Relaxed structures: Al2GeS

Films of Al2GeS with (110) faces were cut to different thicknesses. Each has the bulk's composition, and bare surfaces. The in-plane lattice was held at the bulk's, and all atoms relaxed.

The (110) surface of Al2GeS (I-42d), 3.9 Å film, relaxed in r2SCAN (VASP):
8
Lattice="6.8865 -0.0097 0 -2.3908 6.4582 0 0 0 14.9817" pbc="T T F"
Ge 2.125 3.426 5.948
S 6.659 0.09 6.817
Al 0.332 2.325 7.134
Al 2.194 5.438 7.371
Al 3.39 2.209 7.611
Al -0.863 5.555 7.848
S 5.464 3.319 8.164
Ge 3.321 0.197 9.034

The (110) surface of Al2GeS (I-42d), 3.9 Å film, relaxed in PBEsol (GPAW):
8
Lattice="6.8938 -0.0062 0 -2.39 6.4663 0 0 0 14.9817" pbc="T T F"
Ge 2.125 3.445 5.91
S 6.655 0.091 6.808
Al 0.348 2.328 7.157
Al 2.2 5.438 7.394
Al 3.395 2.205 7.587
Al -0.847 5.561 7.825
S 5.46 3.324 8.174
Ge 3.32 0.212 9.072

The (110) surface of Al2GeS (I-42d), 5.9 Å film, relaxed in r2SCAN (VASP):
12
Lattice="6.8865 -0.0097 0 -2.3908 6.4582 0 0 0 16.9519" pbc="T T F"
Ge 2.294 3.166 6.033
S 4.336 6.446 6.536
Al 2.316 5.409 6.992
Al 0.325 2.176 7.093
Al 3.171 2.662 8.371
Ge 3.155 0.196 8.476
S 5.548 3.319 8.476
Al -1.544 5.786 8.581
Al 0.319 2.167 9.859
Al 2.47 5.629 9.96
S 2.195 3.375 10.416
Ge -2.321 6.435 10.919

The (110) surface of Al2GeS (I-42d), 5.9 Å film, relaxed in PBEsol (GPAW):
12
Lattice="6.8938 -0.0062 0 -2.39 6.4663 0 0 0 16.9519" pbc="T T F"
Ge 2.336 3.148 5.988
S 4.321 6.45 6.53
Al 2.298 5.389 7.02
Al 0.356 2.171 7.095
Al 3.178 2.726 8.377
Ge 3.107 0.234 8.476
S 5.567 3.319 8.476
Al -1.596 5.772 8.574
Al 0.338 2.145 9.857
Al 2.494 5.67 9.932
S 2.198 3.405 10.421
Ge -2.284 6.416 10.964

The (110) surface of Al2GeS (I-42d), 7.9 Å film, relaxed in r2SCAN (VASP):
16
Lattice="6.8865 -0.0097 0 -2.3908 6.4582 0 0 0 18.922" pbc="T T F"
Ge 2.393 3.18 6.07
S 6.76 0.071 6.507
Al 2.342 5.445 6.988
Al 0.353 2.281 7.071
Al 3.27 2.497 8.276
Al -1.38 5.72 8.397
Ge 3.278 0.075 8.548
S 5.606 3.292 8.45
Ge 6.722 0.07 10.374
S 2.163 3.296 10.472
Al 2.063 5.715 10.525
Al -0.173 2.502 10.646
Al 3.796 2.276 11.851
Al -1.102 5.45 11.934
S 3.316 0.076 12.415
Ge -1.05 3.185 12.852

The (110) surface of Al2GeS (I-42d), 7.9 Å film, relaxed in PBEsol (GPAW):
16
Lattice="6.8938 -0.0062 0 -2.39 6.4663 0 0 0 18.922" pbc="T T F"
Ge 2.426 3.186 6.12
S 6.745 0.063 6.429
Al 2.368 5.451 7.111
Al 0.423 2.201 7.189
Al -1.432 5.717 8.33
Al 3.28 2.564 8.365
S 5.623 3.31 8.439
Ge 3.225 0.11 8.622
Ge 6.672 0.107 10.3
S 2.176 3.314 10.483
Al -0.167 2.568 10.557
Al 2.015 5.714 10.592
Al 3.87 2.198 11.733
Al -1.079 5.454 11.811
S 3.298 0.067 12.493
Ge -1.021 3.189 12.802

The (110) surface of Al2GeS (I-42d), 9.9 Å film, relaxed in r2SCAN (VASP):
20
Lattice="6.8865 -0.0097 0 -2.3908 6.4582 0 0 0 20.8921" pbc="T T F"
Ge 2.442 3.182 6.065
S 6.807 0.041 6.556
Al 0.393 2.267 7.015
Al 2.364 5.435 7.001
Al 3.243 2.524 8.322
S 5.622 3.276 8.375
Al -1.327 5.697 8.449
Ge 3.316 0.108 8.554
Ge 6.825 0.033 10.446
Al -0.135 2.485 10.396
S 2.152 3.291 10.446
Al 2.118 5.716 10.496
Ge 5.541 3.299 12.338
Al -1.308 5.723 12.443
S 3.366 0.04 12.518
Al 3.25 2.532 12.57
Al 0.214 2.351 13.891
Al 2.504 5.296 13.877
S 6.811 0.048 14.336
Ge 2.354 3.056 14.827

The (110) surface of Al2GeS (I-42d), 9.9 Å film, relaxed in PBEsol (GPAW):
20
Lattice="6.8938 -0.0062 0 -2.39 6.4663 0 0 0 20.8921" pbc="T T F"
Ge 2.465 3.177 6.063
S 6.804 0.023 6.534
Al 0.445 2.219 7.1
Al 2.37 5.422 7.064
Al 3.254 2.57 8.348
S 5.622 3.29 8.352
Al -1.349 5.693 8.43
Ge 3.296 0.14 8.587
Ge 6.823 0.043 10.446
Al -0.138 2.513 10.357
S 2.148 3.302 10.446
Al 2.098 5.721 10.536
Ge 5.512 3.319 12.305
S 3.361 0.047 12.54
Al 3.217 2.518 12.544
Al -1.304 5.757 12.462
Al 0.236 2.361 13.828
Al 2.575 5.275 13.792
S 6.835 0.068 14.358
Ge 2.375 3.049 14.829
